Relaxed structures: HfNbC2

One point defect at a time was put into HfNbC2: C vacancy (next to 4 Hf and 2 Nb); Nb-on-Hf antisite; Nb vacancy. The perfect cell has 32 atoms. Its lattice was held, and the atoms relaxed.

A neutral C vacancy (next to 4 Hf and 2 Nb) in HfNbC2 (P4/mmm), 32-atom cell, relaxed in PBEsol:
{"group": "I4/mmm", "cell": {"a": 9.054, "c": 9.031}, "sites": [["C", "2b", 0, 0, 0.5], ["C", "4c", 0, 0.5, 0], ["C", "8h", 0.2486, 0.2486, 0], ["C", "16n", 0, 0.2482, 0.2492], ["Hf", "8i", 0, 0.2555, 0], ["Hf", "8j", 0, 0.2514, 0.5], ["Nb", "4d", 0, 0.5, 0.25], ["Nb", "4e", 0, 0, 0.2651], ["Nb", "8f", 0.25, 0.25, 0.25]]}

A neutral Nb-on-Hf antisite in HfNbC2 (P4/mmm), 32-atom cell, relaxed in PBEsol:
{"group": "I4/mmm", "cell": {"a": 9.054, "c": 9.031}, "sites": [["C", "4d", 0, 0.5, 0.25], ["C", "4e", 0, 0, 0.2482], ["C", "8f", 0.25, 0.25, 0.25], ["C", "8i", 0, 0.2478, 0], ["C", "8j", 0, 0.2503, 0.5], ["Hf", "2b", 0, 0, 0.5], ["Hf", "4c", 0, 0.5, 0], ["Hf", "8h", 0.2496, 0.2496, 0], ["Nb", "2a", 0, 0, 0], ["Nb", "16n", 0, 0.249, 0.2493]]}

A neutral Nb vacancy in HfNbC2 (P4/mmm), 32-atom cell, relaxed in PBEsol:
{"group": "I4/mmm", "cell": {"a": 9.054, "c": 9.031}, "sites": [["C", "4d", 0, 0.5, 0.25], ["C", "4e", 0, 0, 0.264], ["C", "8f", 0.25, 0.25, 0.25], ["C", "8i", 0, 0.2586, 0], ["C", "8j", 0, 0.2518, 0.5], ["Hf", "16n", 0, 0.2475, 0.2481], ["Nb", "2b", 0, 0, 0.5], ["Nb", "4c", 0, 0.5, 0], ["Nb", "8h", 0.2474, 0.2474, 0]]}
